Tetragonal BaSrCaReS6 from first principles

BaSrCaReS6 was modelled from Ba2CaReS6 (I4/m; itself made from Ba2CaWO6 by substitution) by replacing 50% of the Ba by Sr in an ordered pattern.

How was it computed?
PBEsol: plane-wave DFT (VASP), gave the structure
PET-OMat-S: machine-learned potential, relaxed for itself
r2SCAN: meta-GGA DFT (VASP), at the PBEsol geometry

Computing times, on virtual CPUs of a shared server
Method | k-points | One run
PBEsol (VASP) | 6×6×6 | 3.1 min on 2 CPUs
r2SCAN (VASP) | 6×6×6 | 5.3 min on 2 CPUs
PET-OMat-S | n/a | under 1 s on 1 CPU
One run is the wall time to compute the 10-atom cell from scratch, at fixed geometry with those k-points, plus any analysis of its bands, orbitals and charges, which differs between methods.

A machine-learned potential finds that this structure, once disturbed, distorts and gains at least 15 meV per atom. The density of states is a broadened average over interpolated bands, and can be 20% or more from the value at the Fermi level itself. The formation energy's elemental references include the S8 molecule. A review of the runs doubts the density of states, as the average over energy may be far from the value at the Fermi level itself, and can even change the other way.

Where are the atoms?
data_BaSrCaReS6
_symmetry_space_group_name_H-M 'I-4'
_symmetry_Int_Tables_number 82
_cell_length_a 6.733
_cell_length_b 6.733
_cell_length_c 10.27
_cell_angle_alpha 90
_cell_angle_beta 90
_cell_angle_gamma 90
loop_
_atom_site_label
_atom_site_fract_x
_atom_site_fract_y
_atom_site_fract_z
S1 0 0 0.2668
S2 0.3416 0.1927 0.0133
Ca1 0 0 0
Sr1 0.5 0 0.25
Ba1 0 0.5 0.25
Re1 0 0 0.5

What does the calculation predict?
Property | Method and value
Formation energy (eV/atom) | PBEsol gives −1.241, PET-OMat-S gives −1.206
Volume per atom (Å³) | PBEsol gives 23.28, PET-OMat-S gives 24.58
Density of states within 0.4 eV of E_F (states/eV per atom) | PBEsol gives 0.48, r2SCAN gives 0.43

It has no band gap in PBEsol, and the states at the Fermi level are mainly Re d and S p.

What is known of its stability?
At 0 K, PET-OMat-S finds it unstable, with imaginary vibration at the zone centre (down to 41i cm⁻¹).